Relaxed structures: Cs3AgF4

Films of Cs3AgF4 with (100) faces were cut to different thicknesses. Each has the bulk's composition, and bare surfaces. Indices refer to the conventional cell of the ordered crystal (Immm). The in-plane lattice was held at the bulk's, and all atoms relaxed.

Cs3AgF4 (Immm), relaxed in r2SCAN+rVV10:
{"group": "Immm", "cell": {"a": 3.969, "b": 6.844, "c": 13.795}, "sites": [["Ag", "2c", 0, 0, 0.5], ["Cs", "2a", 0, 0, 0], ["Cs", "4j", 0, 0.5, 0.2158], ["F", "8l", 0, 0.2426, 0.3833]]}

The (100) surface of Cs3AgF4 (Immm), 4.0 Å film, relaxed in HSE06:
16
Lattice="6.989 0 0 0 14.012 0 0 0 15.013" pbc="T T F"
Cs 3.495 7.006 5.61
Cs 0 3.063 6.43
Cs 0 10.949 6.43
F 1.646 5.309 6.885
F 5.343 5.309 6.885
F 1.646 8.703 6.885
F 5.343 8.703 6.885
Ag 0 7.006 7.027
Ag 3.495 0 7.985
F 1.848 1.697 8.128
F 5.141 1.697 8.128
F 1.848 12.315 8.128
F 5.141 12.315 8.128
Cs 3.495 3.943 8.583
Cs 3.495 10.069 8.583
Cs 0 0 9.403

The (100) surface of Cs3AgF4 (Immm), 4.0 Å film, relaxed in PBEsol:
16
Lattice="6.8482 0 0 0 13.7085 0 0 0 15.013" pbc="T T F"
Cs 3.424 6.854 5.605
Cs 0 2.974 6.408
Cs 0 10.734 6.408
F 1.619 5.185 6.895
F 5.23 5.185 6.895
F 1.619 8.523 6.895
F 5.23 8.523 6.895
Ag 0 6.854 6.984
Ag 3.424 0 8.029
F 1.805 1.669 8.118
F 5.043 1.669 8.118
F 1.805 12.04 8.118
F 5.043 12.04 8.118
Cs 3.424 3.88 8.605
Cs 3.424 9.829 8.605
Cs 0 0 9.408

The (100) surface of Cs3AgF4 (Immm), 4.0 Å film, relaxed in r2SCAN:
16
Lattice="6.9038 0 0 0 13.8812 0 0 0 15.013" pbc="T T F"
Cs 3.452 6.941 5.571
Cs 0 3.002 6.403
Cs 0 10.879 6.403
F 1.623 5.258 6.88
F 5.281 5.258 6.88
F 1.623 8.623 6.88
F 5.281 8.623 6.88
Ag 0 6.941 6.983
Ag 3.452 0 8.03
F 1.829 1.683 8.133
F 5.075 1.683 8.133
F 1.829 12.199 8.133
F 5.075 12.199 8.133
Cs 3.452 3.939 8.61
Cs 3.452 9.943 8.61
Cs 0 0 9.442

The (100) surface of Cs3AgF4 (Immm), 4.0 Å film, relaxed in r2SCAN+rVV10:
16
Lattice="6.8431 0 0 0 13.7802 0 0 0 15.013" pbc="T T F"
Cs 3.422 6.89 5.549
Cs 0 2.96 6.395
Cs 0 10.82 6.395
F 1.613 5.212 6.867
F 5.23 5.212 6.867
F 1.613 8.569 6.867
F 5.23 8.569 6.867
Ag 0 6.89 6.97
Ag 3.422 0 8.043
F 1.808 1.679 8.146
F 5.035 1.679 8.146
F 1.808 12.102 8.146
F 5.035 12.102 8.146
Cs 3.422 3.93 8.618
Cs 3.422 9.85 8.618
Cs 0 0 9.464

The (100) surface of Cs3AgF4 (Immm), 6.0 Å film, relaxed in HSE06:
24
Lattice="6.989 0 0 0 14.012 0 0 0 17.0259" pbc="T T F"
Cs 0 3.472 6.157
Cs 0 10.54 6.157
Ag 3.495 0 6.335
F 1.853 1.698 6.587
F 5.136 1.698 6.587
F 1.853 12.314 6.587
F 5.136 12.314 6.587
Cs 3.495 7.006 6.759
Cs 0 0 8.513
Cs 3.495 2.946 8.513
F 1.769 5.499 8.513
F 5.22 5.499 8.513
Ag 0 7.006 8.513
F 1.769 8.513 8.513
F 5.22 8.513 8.513
Cs 3.495 11.066 8.513
Cs 3.495 7.006 10.267
F 1.853 1.698 10.439
F 5.136 1.698 10.439
F 1.853 12.314 10.439
F 5.136 12.314 10.439
Ag 3.495 0 10.691
Cs 0 3.472 10.869
Cs 0 10.54 10.869

The (100) surface of Cs3AgF4 (Immm), 6.0 Å film, relaxed in PBEsol:
24
Lattice="6.8482 0 0 0 13.7085 0 0 0 17.0259" pbc="T T F"
Cs 0 3.466 6.245
Cs 0 10.243 6.245
Ag 3.424 0 6.515
F 1.798 1.661 6.629
F 5.05 1.661 6.629
F 1.798 12.047 6.629
F 5.05 12.047 6.629
Cs 3.424 6.854 6.775
Cs 0 0 8.513
Cs 3.424 2.883 8.513
F 1.73 5.362 8.513
F 5.118 5.362 8.513
Ag 0 6.854 8.513
F 1.73 8.346 8.513
F 5.118 8.346 8.513
Cs 3.424 10.826 8.513
Cs 3.424 6.854 10.251
F 1.798 1.661 10.397
F 5.05 1.661 10.397
F 1.798 12.047 10.397
F 5.05 12.047 10.397
Ag 3.424 0 10.511
Cs 0 3.466 10.781
Cs 0 10.243 10.781

The (100) surface of Cs3AgF4 (Immm), 6.0 Å film, relaxed in r2SCAN:
24
Lattice="6.9038 0 0 0 13.8812 0 0 0 17.0259" pbc="T T F"
Cs 0 3.528 6.29
Cs 0 10.353 6.29
Ag 3.452 0 6.501
F 1.82 1.679 6.623
F 5.084 1.679 6.623
F 1.82 12.202 6.623
F 5.084 12.202 6.623
Cs 3.452 6.941 6.747
Cs 0 0 8.513
Cs 3.452 2.932 8.513
F 1.731 5.433 8.513
F 5.172 5.433 8.513
Ag 0 6.941 8.513
F 1.731 8.448 8.513
F 5.172 8.448 8.513
Cs 3.452 10.949 8.513
Cs 3.452 6.941 10.279
F 1.82 1.679 10.403
F 5.084 1.679 10.403
F 1.82 12.202 10.403
F 5.084 12.202 10.403
Ag 3.452 0 10.525
Cs 0 3.528 10.736
Cs 0 10.353 10.736

The (100) surface of Cs3AgF4 (Immm), 6.0 Å film, relaxed in r2SCAN+rVV10:
24
Lattice="6.8431 0 0 0 13.7802 0 0 0 17.0259" pbc="T T F"
Cs 0 3.545 6.351
Cs 0 10.235 6.351
Ag 3.422 0 6.566
F 1.794 1.673 6.642
F 5.049 1.673 6.642
F 1.794 12.107 6.642
F 5.049 12.107 6.642
Cs 3.422 6.89 6.745
Cs 0 0 8.513
Cs 3.422 2.92 8.513
F 1.717 5.386 8.513
F 5.126 5.386 8.513
Ag 0 6.89 8.513
F 1.717 8.394 8.513
F 5.126 8.394 8.513
Cs 3.422 10.86 8.513
Cs 3.422 6.89 10.281
F 1.794 1.673 10.384
F 5.049 1.673 10.384
F 1.794 12.107 10.384
F 5.049 12.107 10.384
Ag 3.422 0 10.46
Cs 0 3.545 10.675
Cs 0 10.235 10.675

The (100) surface of Cs3AgF4 (Immm), 8.1 Å film, relaxed in HSE06:
32
Lattice="6.989 0 0 0 14.012 0 0 0 19.0389" pbc="T T F"
Cs 0 3.547 6.117
Cs 0 10.465 6.117
Ag 3.495 0 6.659
Cs 3.495 7.006 6.703
F 1.84 1.679 6.944
F 5.149 1.679 6.944
F 1.84 12.333 6.944
F 5.149 12.333 6.944
F 1.6 5.29 7.909
F 5.389 5.29 7.909
F 1.6 8.722 7.909
F 5.389 8.722 7.909
Ag 0 7.006 8.047
Cs 0 0 8.342
Cs 3.495 3.077 8.721
Cs 3.495 10.935 8.721
Cs 0 3.929 10.318
Cs 0 10.083 10.318
Cs 3.495 7.006 10.697
Ag 3.495 0 10.992
F 1.894 1.716 11.13
F 5.095 1.716 11.13
F 1.894 12.296 11.13
F 5.095 12.296 11.13
F 1.655 5.327 12.095
F 5.334 5.327 12.095
F 1.655 8.685 12.095
F 5.334 8.685 12.095
Cs 0 0 12.336
Ag 0 7.006 12.38
Cs 3.495 3.459 12.922
Cs 3.495 10.553 12.922

The (100) surface of Cs3AgF4 (Immm), 8.1 Å film, relaxed in PBEsol:
32
Lattice="6.8482 0 0 0 13.7085 0 0 0 19.0389" pbc="T T F"
Cs 0 3.473 6.191
Cs 0 10.235 6.191
Cs 3.424 6.854 6.698
Ag 3.424 0 6.985
F 1.786 1.649 7.076
F 5.062 1.649 7.076
F 1.786 12.06 7.076
F 5.062 12.06 7.076
F 1.586 5.181 7.962
F 5.262 5.181 7.962
F 1.586 8.527 7.962
F 5.262 8.527 7.962
Ag 0 6.854 8.164
Cs 0 0 8.522
Cs 3.424 3.026 8.819
Cs 3.424 10.683 8.819
Cs 0 3.829 10.22
Cs 0 9.88 10.22
Cs 3.424 6.854 10.517
Ag 3.424 0 10.875
F 1.838 1.673 11.076
F 5.01 1.673 11.076
F 1.838 12.036 11.076
F 5.01 12.036 11.076
F 1.638 5.206 11.962
F 5.21 5.206 11.962
F 1.638 8.503 11.962
F 5.21 8.503 11.962
Ag 0 6.854 12.054
Cs 0 0 12.341
Cs 3.424 3.381 12.848
Cs 3.424 10.327 12.848

The (100) surface of Cs3AgF4 (Immm), 8.1 Å film, relaxed in r2SCAN:
32
Lattice="6.9038 0 0 0 13.8812 0 0 0 19.0389" pbc="T T F"
Cs 0 3.495 6.181
Cs 0 10.386 6.181
Cs 3.452 6.941 6.613
Ag 3.452 0 7.056
F 1.805 1.666 7.134
F 5.098 1.666 7.134
F 1.805 12.215 7.134
F 5.098 12.215 7.134
F 1.601 5.267 7.937
F 5.303 5.267 7.937
F 1.601 8.614 7.937
F 5.303 8.614 7.937
Ag 0 6.941 8.2
Cs 0 0 8.614
Cs 3.452 3.112 8.855
Cs 3.452 10.77 8.855
Cs 0 3.829 10.184
Cs 0 10.052 10.184
Cs 3.452 6.941 10.425
Ag 3.452 0 10.839
F 1.851 1.674 11.102
F 5.053 1.674 11.102
F 1.851 12.208 11.102
F 5.053 12.208 11.102
F 1.647 5.275 11.905
F 5.257 5.275 11.905
F 1.647 8.606 11.905
F 5.257 8.606 11.905
Ag 0 6.941 11.983
Cs 0 0 12.426
Cs 3.452 3.445 12.858
Cs 3.452 10.436 12.858

The (100) surface of Cs3AgF4 (Immm), 10.1 Å film, relaxed in HSE06:
40
Lattice="6.989 0 0 0 14.012 0 0 0 21.0519" pbc="T T F"
Cs 0 3.54 6.146
Cs 0 10.472 6.146
Ag 3.495 0 6.347
F 1.842 1.689 6.618
F 5.147 1.689 6.618
F 1.842 12.323 6.618
F 5.147 12.323 6.618
Cs 3.495 7.006 6.807
F 1.683 5.398 8.301
F 5.306 5.398 8.301
Ag 0 7.006 8.33
F 1.683 8.614 8.301
F 5.306 8.614 8.301
Cs 0 0 8.375
Cs 3.495 2.97 8.47
Cs 3.495 11.042 8.47
Ag 3.495 0 10.526
F 1.832 1.692 10.526
F 5.157 1.692 10.526
Cs 0 3.909 10.526
Cs 3.495 7.006 10.526
Cs 0 10.103 10.526
F 1.832 12.32 10.526
F 5.157 12.32 10.526
Cs 3.495 2.97 12.582
Cs 3.495 11.042 12.582
Cs 0 0 12.677
Ag 0 7.006 12.721
F 1.683 5.398 12.751
F 5.306 5.398 12.751
F 1.683 8.614 12.751
F 5.306 8.614 12.751
Cs 3.495 7.006 14.245
F 1.842 1.689 14.434
F 5.147 1.689 14.434
F 1.842 12.323 14.434
F 5.147 12.323 14.434
Ag 3.495 0 14.705
Cs 0 3.54 14.906
Cs 0 10.472 14.906

The (100) surface of Cs3AgF4 (Immm), 10.1 Å film, relaxed in PBEsol:
40
Lattice="6.8482 0 0 0 13.7085 0 0 0 21.0519" pbc="T T F"
Cs 0 3.518 6.25
Cs 0 10.191 6.25
Ag 3.424 0 6.572
F 1.794 1.658 6.702
F 5.054 1.658 6.702
F 1.794 12.05 6.702
F 5.054 12.05 6.702
Cs 3.424 6.854 6.861
Cs 0 0 8.442
F 1.657 5.273 8.362
F 5.191 5.273 8.362
Ag 0 6.854 8.422
F 1.657 8.436 8.362
F 5.191 8.436 8.362
Cs 3.424 2.892 8.538
Cs 3.424 10.816 8.538
Ag 3.424 0 10.526
F 1.76 1.634 10.526
F 5.088 1.634 10.526
Cs 0 3.86 10.526
Cs 3.424 6.854 10.526
Cs 0 9.849 10.526
F 1.76 12.075 10.526
F 5.088 12.075 10.526
Cs 3.424 2.892 12.514
Cs 3.424 10.816 12.514
Cs 0 0 12.61
Ag 0 6.854 12.629
F 1.657 5.273 12.69
F 5.191 5.273 12.69
F 1.657 8.436 12.69
F 5.191 8.436 12.69
Cs 3.424 6.854 14.19
F 1.794 1.658 14.35
F 5.054 1.658 14.35
F 1.794 12.05 14.35
F 5.054 12.05 14.35
Ag 3.424 0 14.48
Cs 0 3.518 14.802
Cs 0 10.191 14.802

The (100) surface of Cs3AgF4 (Immm), 10.1 Å film, relaxed in r2SCAN:
40
Lattice="6.9038 0 0 0 13.8812 0 0 0 21.0519" pbc="T T F"
Cs 0 3.572 6.252
Cs 0 10.309 6.252
Ag 3.452 0 6.545
F 1.817 1.677 6.683
F 5.087 1.677 6.683
F 1.817 12.204 6.683
F 5.087 12.204 6.683
Cs 3.452 6.941 6.817
Cs 0 0 8.434
F 1.665 5.351 8.355
F 5.239 5.351 8.355
Ag 0 6.941 8.448
F 1.665 8.53 8.355
F 5.239 8.53 8.355
Cs 3.452 2.948 8.529
Cs 3.452 10.933 8.529
Ag 3.452 0 10.526
F 1.78 1.645 10.526
F 5.123 1.645 10.526
Cs 0 3.887 10.526
Cs 3.452 6.941 10.526
Cs 0 9.994 10.526
F 1.78 12.236 10.526
F 5.123 12.236 10.526
Cs 3.452 2.948 12.523
Cs 3.452 10.933 12.523
Cs 0 0 12.618
Ag 0 6.941 12.604
F 1.665 5.351 12.696
F 5.239 5.351 12.696
F 1.665 8.53 12.696
F 5.239 8.53 12.696
Cs 3.452 6.941 14.235
F 1.817 1.677 14.369
F 5.087 1.677 14.369
F 1.817 12.204 14.369
F 5.087 12.204 14.369
Ag 3.452 0 14.507
Cs 0 3.572 14.8
Cs 0 10.309 14.8

The (100) surface of Cs3AgF4 (Immm), 10.1 Å film, relaxed in r2SCAN+rVV10:
40
Lattice="6.8431 0 0 0 13.7802 0 0 0 21.0519" pbc="T T F"
Cs 0 3.586 6.333
Cs 0 10.194 6.333
Ag 3.422 0 6.645
F 1.797 1.676 6.737
F 5.046 1.676 6.737
F 1.797 12.104 6.737
F 5.046 12.104 6.737
Cs 3.422 6.89 6.85
F 1.658 5.313 8.405
F 5.185 5.313 8.405
F 1.658 8.467 8.405
F 5.185 8.467 8.405
Cs 0 0 8.468
Cs 3.422 2.937 8.572
Ag 0 6.89 8.58
Cs 3.422 10.843 8.572
Ag 3.422 0 10.526
F 1.746 1.62 10.526
F 5.097 1.62 10.526
Cs 0 3.849 10.526
Cs 3.422 6.89 10.526
Cs 0 9.931 10.526
F 1.746 12.16 10.526
F 5.097 12.16 10.526
Cs 3.422 2.937 12.48
Ag 0 6.89 12.472
Cs 3.422 10.843 12.48
Cs 0 0 12.584
F 1.658 5.313 12.647
F 5.185 5.313 12.647
F 1.658 8.467 12.647
F 5.185 8.467 12.647
Cs 3.422 6.89 14.202
F 1.797 1.676 14.315
F 5.046 1.676 14.315
F 1.797 12.104 14.315
F 5.046 12.104 14.315
Ag 3.422 0 14.407
Cs 0 3.586 14.718
Cs 0 10.194 14.718
